Relaxed structures: Al2PAs

Films of Al2PAs with (11-20) faces were cut to different thicknesses. Each has the bulk's composition, and bare surfaces. The in-plane lattice was held at the bulk's, and all atoms relaxed.

The (11-20) surface of Al2PAs (P3m1), 4.0 Å film, relaxed in PBE (VASP):
8
Lattice="6.5118 0 0 0 6.8651 0 0 0 14.9844" pbc="T T F"
As 0.934 3.474 6.215
P 4.201 5.674 6.411
Al 3.156 3.748 7.17
Al 6.372 5.411 7.204
Al 3.156 0.316 7.814
Al 6.372 1.978 7.78
P 4.201 2.241 8.573
As 0.934 0.042 8.77
